K4Si2As3P (Cm)

K4Si2As3P was built from K2SiP2 (Ibam) by replacing 75% of the P by As in an ordered pattern.

Method
r2SCAN: meta-GGA DFT (VASP), gave the structure
HSE06: hybrid DFT (VASP), at the r2SCAN geometry
PBEsol: plane-wave DFT (GPAW), relaxed for itself

Computing times, on virtual CPUs of a shared Intel Xeon server
Method | k-points | One run
r2SCAN (VASP) | 5×5×5 | not given
PBEsol (GPAW) | 5×5×5 | 6.1 min on 2 CPUs
HSE06 (VASP) | 3×3×3 | not given
DD-RSH-CAM (VASP) | 3×3×3 | not given
One run is the wall time to compute the 10-atom cell from scratch, at fixed geometry with those k-points, plus any analysis of its bands, orbitals and charges, which differs between methods. One run of DD-RSH-CAM (VASP) leaves out the run for its permittivity.

The formation energy's elemental references include orthorhombic P.

Properties
Property | Method and value
Band gap (eV) | r2SCAN gives 1.37, HSE06 gives 1.78, PBEsol gives 1.00
Formation energy (eV/atom) | r2SCAN gives −0.593, PBEsol gives −0.458
Volume per atom (Å³) | r2SCAN gives 29.02, PBEsol gives 28.34
Bulk modulus (GPa) | r2SCAN gives 24, PBEsol gives 24
Harmonic-mean electron mass (m_e) | r2SCAN gives 0.800, PBEsol gives 0.785
Harmonic-mean hole mass (m_e) | r2SCAN gives 0.94, PBEsol gives 0.84

In r2SCAN the gap is indirect; the valence edge is mainly As p.

Stability
At 0 K, PBEsol finds no imaginary vibration at the zone centre.

Structure
The crystal is monoclinic, Cm (No. 8), with a = 14.899 Å, b = 6.289 Å, c = 6.973 Å, β = 117.3°. Its sites are Si 4b (0.4984, 0.254, 0); As 2a (0.5981, 0, 0.268), 2a (0.3978, 0, 0.735), 2a (0.1003, 0, 0.928); P 2a (0.9047, 0, 0.065); K 2a (0.8568, 0, 0.518), 2a (0.1419, 0, 0.476), 2a (0.6482, 0, 0.816), 2a (0.3555, 0, 0.194).